Relaxed structures: TiMoPd2Si4

One point defect at a time was put into TiMoPd2Si4: Ti vacancy; H interstitial. The perfect cell has 32 atoms. Its lattice was held, and the atoms relaxed.

TiMoPd2Si4 (P4/mmm), relaxed in PBEsol (GPAW):
{"group": "P4/mmm", "cell": {"a": 4.127, "c": 6.481}, "sites": [["Mo", "1d", 0.5, 0.5, 0.5], ["Pd", "1a", 0, 0, 0], ["Pd", "1b", 0, 0, 0.5], ["Si", "4i", 0, 0.5, 0.26], ["Ti", "1c", 0.5, 0.5, 0]]}

A neutral Ti vacancy in TiMoPd2Si4 (P4/mmm), 32-atom cell, relaxed in PBEsol (GPAW):
{"group": "I4/mmm", "cell": {"a": 8.254, "c": 12.962}, "sites": [["Mo", "4d", 0, 0.5, 0.25], ["Mo", "4e", 0, 0, 0.2412], ["Pd", "8f", 0.25, 0.25, 0.25], ["Pd", "8h", 0.2489, 0.2489, 0], ["Si", "16n", 0, 0.2465, 0.1219], ["Si", "16n", 0, 0.2492, 0.3676], ["Ti", "2b", 0, 0, 0.5], ["Ti", "4c", 0, 0.5, 0]]}

A neutral H interstitial in TiMoPd2Si4 (P4/mmm), 32-atom cell, relaxed in PBEsol (GPAW):
33
Lattice="0 8.2539 0 -8.2538 0 0.0135 4.1376 4.1269 6.4742" pbc="T T T"
Si -1.042 2.11 0.006
H -5.167 1.491 1.629
Ti -7.044 2.055 1.632
Ti -3.289 2.054 1.626
Pd -1.04 4.002 1.622
Pd -5.166 4.264 1.629
Ti -2.964 6.141 1.625
Ti 0.885 6.14 1.619
Pd -5.167 7.954 1.629
Pd -1.039 8.369 1.622
Si -1.037 2.11 3.238
Si -3.089 4.143 3.312
Si 1.015 4.143 3.306
Si -5.164 6.125 3.319
Si -3.103 8.246 3.278
Si 1.029 8.246 3.271
Si -5.164 2.267 3.448
Si -1.037 6.137 3.353
Pd -1.034 8.32 4.74
Pd -5.161 8.244 4.797
Mo -3.106 10.344 4.845
Mo 1.037 10.344 4.839
Pd -1.034 4.117 4.935
Mo -3.09 6.217 4.886
Mo 1.021 6.217 4.88
Pd 3.093 4.193 4.978
Si -1.032 6.394 6.284
Si 1.029 4.119 6.447
Si -3.106 8.27 6.419
Si 1.043 8.27 6.413
Si -1.032 10.252 6.412
Si 3.095 10.264 6.366
Si -3.093 4.119 6.454
